Relaxed structures: AgCuIn2

In AgCuIn2, every In atom was replaced by Al or Sn. Each began in the structure of AgCuIn2, and the atoms and the lattice relaxed within its symmetry.

AgCuIn2 (P4mm), unstable to distortion according to a learned potential, relaxed in LDA (CP2K):
{"group": "P4mm", "cell": {"a": 3.132, "c": 7.59}, "sites": [["Ag", "1a", 0, 0, 0.0408], ["Cu", "1b", 0.5, 0.5, 0.2319], ["In", "1a", 0, 0, 0.4447], ["In", "1b", 0.5, 0.5, 0.7826]]}

AgCuAl2 (P4mm), relaxed in LDA (CP2K):
{"group": "P4mm", "cell": {"a": 2.764, "c": 7.598}, "sites": [["Ag", "1a", 0, 0, 0.0122], ["Al", "1a", 0, 0, 0.4732], ["Al", "1b", 0.5, 0.5, 0.7507], ["Cu", "1b", 0.5, 0.5, 0.2638]]}

AgCuSn2 (P4mm), relaxed in LDA (CP2K):
{"group": "P4mm", "cell": {"a": 3.132, "c": 7.889}, "sites": [["Ag", "1a", 0, 0, 0.0441], ["Cu", "1b", 0.5, 0.5, 0.2288], ["Sn", "1a", 0, 0, 0.4381], ["Sn", "1b", 0.5, 0.5, 0.7889]]}

AgCuAl2 (P4mm), held on the lattice of AgCuIn2, relaxed in rev-vdW-DF2 (VASP):
{"group": "P4mm", "cell": {"a": 3.216, "c": 7.719}, "sites": [["Ag", "1a", 0, 0, 0.0277], ["Al", "1a", 0, 0, 0.4329], ["Al", "1b", 0.5, 0.5, 0.7822], ["Cu", "1b", 0.5, 0.5, 0.2573]]}

AgCuAl2 (P4mm), held on the lattice of AgCuIn2, relaxed in LDA (CP2K):
{"group": "P4mm", "cell": {"a": 3.131, "c": 7.592}, "sites": [["Ag", "1a", 0, 0, 0.0275], ["Al", "1a", 0, 0, 0.4267], ["Al", "1b", 0.5, 0.5, 0.7928], ["Cu", "1b", 0.5, 0.5, 0.253]]}
